Relaxed structures: Ti3Pd

In Ti3Pd, every Pd atom was replaced by Cu or Au. Each began in the structure of Ti3Pd, and the atoms and the lattice relaxed within its symmetry.

Ti3Pd (Pm-3n), relaxed in LDA (GPAW):
{"group": "Pm-3n", "cell": {"a": 4.941}, "sites": [["Pd", "2a", 0, 0, 0], ["Ti", "6c", 0, 0.5, 0.25]]}

Ti3Cu (Pm-3n), relaxed in LDA (GPAW):
{"group": "Pm-3n", "cell": {"a": 4.866}, "sites": [["Cu", "2a", 0, 0, 0], ["Ti", "6c", 0, 0.5, 0.25]]}

Ti3Cu (Pm-3n), held on the lattice of Ti3Pd, relaxed in r2SCAN (VASP):
{"group": "Pm-3n", "cell": {"a": 5.047}, "sites": [["Cu", "2a", 0, 0, 0], ["Ti", "6c", 0, 0.5, 0.25]]}

Ti3Cu (Pm-3n), held on the lattice of Ti3Pd, relaxed in PBEsol (Quantum ESPRESSO):
{"group": "Pm-3n", "cell": {"a": 4.995}, "sites": [["Cu", "2a", 0, 0, 0], ["Ti", "6c", 0, 0.5, 0.25]]}

Ti3Cu (Pm-3n), held on the lattice of Ti3Pd, relaxed in LDA (GPAW):
{"group": "Pm-3n", "cell": {"a": 4.941}, "sites": [["Cu", "2a", 0, 0, 0], ["Ti", "6c", 0, 0.5, 0.25]]}
